Tetragonal BaIn2AgZn from first principles

This crystal was built from BaMg2AgZn (I4mm) by replacing Mg by In.

The geometry is from r2SCAN (500 eV cutoff) under symmetry constraints. Values from the hybrid HSE06, PBEsol and r2SCAN+D3(BJ)+SOC follow a separate relaxation.

Computing times, on virtual CPUs of a shared AMD EPYC server
Method | k-points | One run
r2SCAN | 8×8×8 | 60 s on 1 CPU
PBEsol | 8×8×8 | 36 s on 1 CPU
r2SCAN+D3(BJ)+SOC | 8×8×8 | 2.3 min on 1 CPU
HSE06 | 7×7×7 | 72 s on 6 CPUs
One run is the wall time to compute the 5-atom cell from scratch, at fixed geometry with those k-points, plus any analysis of its bands, orbitals and charges, which differs between methods.

HSE06 tends to make a metal's bands too wide and its moments too large, so a GGA is often nearer to measurement. The density of states is a broadened average over interpolated bands, and can be 20% or more from the value at the Fermi level itself.

{"space_group": "I4mm (No. 107)", "abc_angstrom": [4.641, 4.641, 12.077], "angles": [90, 90, 90], "sites": [["In", "4b", 0, 0.5, 0.2539], ["Zn", "2a", 0, 0, 0.3901], ["Ag", "2a", 0, 0, 0.6117], ["Ba", "2a", 0, 0, 0.0007]]}

Property | Method and value
Formation energy (eV/atom) | r2SCAN gives −0.378, HSE06 gives −0.343, PBEsol gives −0.325, r2SCAN+D3(BJ)+SOC gives −0.371
Volume per atom (Å³) | r2SCAN gives 26.02, HSE06 gives 26.52, PBEsol gives 25.10, r2SCAN+D3(BJ)+SOC gives 25.42
Bulk modulus (GPa) | HSE06 gives 43, PBEsol gives 50
Density of states at E_F (states/eV per atom) | r2SCAN gives 0.50, HSE06 gives 0.45, PBEsol gives 0.53, r2SCAN+D3(BJ)+SOC gives 0.49
Highest phonon at Γ (cm⁻¹) | r2SCAN gives 143, HSE06 gives 143, PBEsol gives 156

It has no band gap in r2SCAN. It has none in HSE06 either.

At 0 K, r2SCAN finds no imaginary vibration at the zone centre.